Relaxed structures: Cd5Se4Te

In Cd5Se4Te, every Cd atom was replaced by Zn or Hg. Each began in the structure of Cd5Se4Te, and the atoms and the lattice relaxed within its symmetry.

Cd5Se4Te (R3m), relaxed in r2SCAN-L (VASP):
{"group": "R3m", "cell": {"a": 4.417, "c": 54.075}, "sites": [["Cd", "3a", 0, 0, 0.2035], ["Cd", "3a", 0, 0, 0.3982], ["Cd", "3a", 0, 0, 0.6017], ["Cd", "3a", 0, 0, 0.7967], ["Cd", "3a", 0, 0, 0.9999], ["Se", "3a", 0, 0, 0.0493], ["Se", "3a", 0, 0, 0.2527], ["Se", "3a", 0, 0, 0.4476], ["Se", "3a", 0, 0, 0.651], ["Te", "3a", 0, 0, 0.8492]]}

Cd5Se4Te (R3m), relaxed in LDA (CP2K):
{"group": "R3m", "cell": {"a": 4.33, "c": 53.005}, "sites": [["Cd", "3a", 0, 0, 0.2036], ["Cd", "3a", 0, 0, 0.3982], ["Cd", "3a", 0, 0, 0.6016], ["Cd", "3a", 0, 0, 0.7966], ["Cd", "3a", 0, 0, 0.9999], ["Se", "3a", 0, 0, 0.0493], ["Se", "3a", 0, 0, 0.2527], ["Se", "3a", 0, 0, 0.4476], ["Se", "3a", 0, 0, 0.651], ["Te", "3a", 0, 0, 0.8492]]}

Zn5Se4Te (R3m), relaxed in r2SCAN-L (VASP):
{"group": "R3m", "cell": {"a": 4.081, "c": 49.94}, "sites": [["Se", "3a", 0, 0, 0.3491], ["Se", "3a", 0, 0, 0.5524], ["Se", "3a", 0, 0, 0.7474], ["Se", "3a", 0, 0, 0.9507], ["Te", "3a", 0, 0, 0.1505], ["Zn", "3a", 0, 0, 0], ["Zn", "3a", 0, 0, 0.2033], ["Zn", "3a", 0, 0, 0.3984], ["Zn", "3a", 0, 0, 0.6017], ["Zn", "3a", 0, 0, 0.7965]]}

Zn5Se4Te (R3m), relaxed in LDA (CP2K):
{"group": "R3m", "cell": {"a": 4.017, "c": 49.158}, "sites": [["Se", "3a", 0, 0, 0.349], ["Se", "3a", 0, 0, 0.5525], ["Se", "3a", 0, 0, 0.7473], ["Se", "3a", 0, 0, 0.9508], ["Te", "3a", 0, 0, 0.1505], ["Zn", "3a", 0, 0, 0.0001], ["Zn", "3a", 0, 0, 0.2034], ["Zn", "3a", 0, 0, 0.3984], ["Zn", "3a", 0, 0, 0.6018], ["Zn", "3a", 0, 0, 0.7963]]}

Hg5Se4Te (R3m), relaxed in r2SCAN-L (VASP):
{"group": "R3m", "cell": {"a": 4.473, "c": 54.799}, "sites": [["Hg", "3a", 0, 0, 0.2035], ["Hg", "3a", 0, 0, 0.3983], ["Hg", "3a", 0, 0, 0.6016], ["Hg", "3a", 0, 0, 0.797], ["Hg", "3a", 0, 0, 0.9999], ["Se", "3a", 0, 0, 0.0494], ["Se", "3a", 0, 0, 0.2524], ["Se", "3a", 0, 0, 0.4478], ["Se", "3a", 0, 0, 0.6509], ["Te", "3a", 0, 0, 0.8493]]}

Hg5Se4Te (R3m), relaxed in LDA (CP2K):
{"group": "R3m", "cell": {"a": 4.357, "c": 53.409}, "sites": [["Hg", "3a", 0, 0, 0.2037], ["Hg", "3a", 0, 0, 0.3982], ["Hg", "3a", 0, 0, 0.6016], ["Hg", "3a", 0, 0, 0.7968], ["Hg", "3a", 0, 0, 0.9999], ["Se", "3a", 0, 0, 0.0493], ["Se", "3a", 0, 0, 0.2526], ["Se", "3a", 0, 0, 0.4477], ["Se", "3a", 0, 0, 0.6509], ["Te", "3a", 0, 0, 0.8493]]}

Hg5Se4Te (R3m), held on the lattice of Cd5Se4Te, relaxed in r2SCAN-L (VASP):
{"group": "R3m", "cell": {"a": 4.417, "c": 54.076}, "sites": [["Hg", "3a", 0, 0, 0.0001], ["Hg", "3a", 0, 0, 0.2031], ["Hg", "3a", 0, 0, 0.3985], ["Hg", "3a", 0, 0, 0.6018], ["Hg", "3a", 0, 0, 0.7965], ["Se", "3a", 0, 0, 0.349], ["Se", "3a", 0, 0, 0.5522], ["Se", "3a", 0, 0, 0.7474], ["Se", "3a", 0, 0, 0.9506], ["Te", "3a", 0, 0, 0.1508]]}

Hg5Se4Te (R3m), held on the lattice of Cd5Se4Te, relaxed in LDA (CP2K):
{"group": "R3m", "cell": {"a": 4.33, "c": 53.005}, "sites": [["Hg", "3a", 0, 0, 0.2038], ["Hg", "3a", 0, 0, 0.3981], ["Hg", "3a", 0, 0, 0.6016], ["Hg", "3a", 0, 0, 0.7968], ["Hg", "3a", 0, 0, 0.9999], ["Se", "3a", 0, 0, 0.0493], ["Se", "3a", 0, 0, 0.2527], ["Se", "3a", 0, 0, 0.4477], ["Se", "3a", 0, 0, 0.651], ["Te", "3a", 0, 0, 0.8492]]}
